Relaxed structures: ZnSbBiS

In ZnSbBiS at 3 GPa, every Zn atom was replaced by Mg, Cu or Cd. Each began in the structure of ZnSbBiS, and the atoms and the lattice relaxed at 3 GPa within its symmetry.

ZnSbBiS (P4/nmm), at 3 GPa, relaxed in LDA (CP2K):
{"group": "P4/nmm", "origin": 2, "cell": {"a": 4.504, "c": 8.65}, "sites": [["Bi", "2c", 0.25, 0.25, 0.31], ["S", "2a", 0.25, 0.75, 0], ["Sb", "2c", 0.25, 0.25, 0.8389], ["Zn", "2b", 0.25, 0.75, 0.5]]}

MgSbBiS (P4/nmm), at 3 GPa, relaxed in r2SCAN (VASP):
{"group": "P4/nmm", "origin": 2, "cell": {"a": 4.595, "c": 9.231}, "sites": [["Bi", "2c", 0.25, 0.25, 0.3044], ["Mg", "2b", 0.25, 0.75, 0.5], ["S", "2a", 0.25, 0.75, 0], ["Sb", "2c", 0.25, 0.25, 0.8513]]}

MgSbBiS (P4/nmm), at 3 GPa, relaxed in PBEsol (VASP):
{"group": "P4/nmm", "origin": 2, "cell": {"a": 4.59, "c": 8.823}, "sites": [["Bi", "2c", 0.25, 0.25, 0.2925], ["Mg", "2b", 0.25, 0.75, 0.5], ["S", "2a", 0.25, 0.75, 0], ["Sb", "2c", 0.25, 0.25, 0.8432]]}

MgSbBiS (P4/nmm), at 3 GPa, relaxed in LDA (CP2K):
{"group": "P4/nmm", "origin": 2, "cell": {"a": 4.587, "c": 8.841}, "sites": [["Bi", "2c", 0.25, 0.25, 0.2956], ["Mg", "2b", 0.25, 0.75, 0.5], ["S", "2a", 0.25, 0.75, 0], ["Sb", "2c", 0.25, 0.25, 0.8445]]}

CuSbBiS (P4/nmm), at 3 GPa, relaxed in r2SCAN (VASP):
{"group": "P4/nmm", "origin": 2, "cell": {"a": 4.499, "c": 8.69}, "sites": [["Bi", "2c", 0.25, 0.25, 0.3317], ["Cu", "2b", 0.25, 0.75, 0.5], ["S", "2a", 0.25, 0.75, 0], ["Sb", "2c", 0.25, 0.25, 0.836]]}

CuSbBiS (P4/nmm), at 3 GPa, relaxed in PBEsol (VASP):
{"group": "P4/nmm", "origin": 2, "cell": {"a": 4.481, "c": 8.288}, "sites": [["Bi", "2c", 0.25, 0.25, 0.3207], ["Cu", "2b", 0.25, 0.75, 0.5], ["S", "2a", 0.25, 0.75, 0], ["Sb", "2c", 0.25, 0.25, 0.824]]}

CuSbBiS (P4/nmm), at 3 GPa, relaxed in LDA (CP2K):
{"group": "P4/nmm", "origin": 2, "cell": {"a": 4.473, "c": 8.349}, "sites": [["Bi", "2c", 0.25, 0.25, 0.3262], ["Cu", "2b", 0.25, 0.75, 0.5], ["S", "2a", 0.25, 0.75, 0], ["Sb", "2c", 0.25, 0.25, 0.8266]]}

CdSbBiS (P4/nmm), at 3 GPa, relaxed in r2SCAN (VASP):
{"group": "P4/nmm", "origin": 2, "cell": {"a": 4.584, "c": 9.428}, "sites": [["Bi", "2c", 0.25, 0.25, 0.2943], ["Cd", "2b", 0.25, 0.75, 0.5], ["S", "2a", 0.25, 0.75, 0], ["Sb", "2c", 0.25, 0.25, 0.8546]]}

CdSbBiS (P4/nmm), at 3 GPa, relaxed in PBEsol (VASP):
{"group": "P4/nmm", "origin": 2, "cell": {"a": 4.568, "c": 8.997}, "sites": [["Bi", "2c", 0.25, 0.25, 0.2841], ["Cd", "2b", 0.25, 0.75, 0.5], ["S", "2a", 0.25, 0.75, 0], ["Sb", "2c", 0.25, 0.25, 0.8453]]}

CdSbBiS (P4/nmm), at 3 GPa, relaxed in LDA (CP2K):
{"group": "P4/nmm", "origin": 2, "cell": {"a": 4.559, "c": 8.986}, "sites": [["Bi", "2c", 0.25, 0.25, 0.2882], ["Cd", "2b", 0.25, 0.75, 0.5], ["S", "2a", 0.25, 0.75, 0], ["Sb", "2c", 0.25, 0.25, 0.8456]]}
